Relaxed structures: Au2Cu

One point defect at a time was put into Au2Cu: Au vacancy; N interstitial; H interstitial. The perfect cell has 27 atoms. Its lattice was held, and the atoms relaxed.

Au2Cu (P-3m1), relaxed in PBE (VASP):
{"group": "P-3m1", "cell": {"a": 2.896, "c": 6.702}, "sites": [["Au", "2d", "1/3", "2/3", 0.1862], ["Cu", "1b", 0, 0, 0.5]]}

A neutral Au vacancy in Au2Cu (P-3m1), 27-atom cell, relaxed in PBE (VASP):
{"group": "R3m", "cell": {"a": 8.689, "c": 20.106}, "sites": [["Au", "3a", 0, 0, 0.1763], ["Au", "3a", 0, 0, 0.5057], ["Au", "9b", 0.1099, 0.2197, 0.7159], ["Au", "9b", 0.1105, 0.5552, 0.0483], ["Au", "9b", 0.1105, 0.221, 0.0512], ["Au", "18c", 0.0086, 0.3415, 0.5064], ["Cu", "9b", 0.2091, 0.1045, 0.9433], ["Cu", "9b", 0.2171, 0.4342, 0.9447], ["Cu", "9b", 0.2217, 0.1109, 0.6099]]}

A neutral N interstitial in Au2Cu (P-3m1), 27-atom cell, relaxed in PBE (VASP):
{"group": "R3m", "cell": {"a": 8.689, "c": 20.106}, "sites": [["Au", "3a", 0, 0, 0.164], ["Au", "3a", 0, 0, 0.5021], ["Au", "3a", 0, 0, 0.8358], ["Au", "9b", 0.1054, 0.5527, 0.0481], ["Au", "9b", 0.1106, 0.5553, 0.3788], ["Au", "9b", 0.111, 0.2219, 0.049], ["Au", "18c", 0.0001, 0.3352, 0.17], ["Cu", "9b", 0.2074, 0.4148, 0.9433], ["Cu", "9b", 0.2158, 0.1079, 0.9421], ["Cu", "9b", 0.2162, 0.1081, 0.6078], ["N", "3a", 0, 0, 0.2703]]}

A neutral H interstitial in Au2Cu (P-3m1), 27-atom cell, relaxed in PBE (VASP):
{"group": "R3m", "cell": {"a": 8.689, "c": 20.106}, "sites": [["Au", "3a", 0, 0, 0.1642], ["Au", "3a", 0, 0, 0.4938], ["Au", "3a", 0, 0, 0.8297], ["Au", "9b", 0.2216, 0.4432, 0.6192], ["Au", "9b", 0.2217, 0.1108, 0.2841], ["Au", "9b", 0.2221, 0.1111, 0.6187], ["Au", "18c", 0.0013, 0.3336, 0.495], ["Cu", "9b", 0.0984, 0.5492, 0.7228], ["Cu", "9b", 0.1093, 0.2186, 0.7238], ["Cu", "9b", 0.1104, 0.5552, 0.0563], ["H", "3a", 0, 0, 0.072]]}
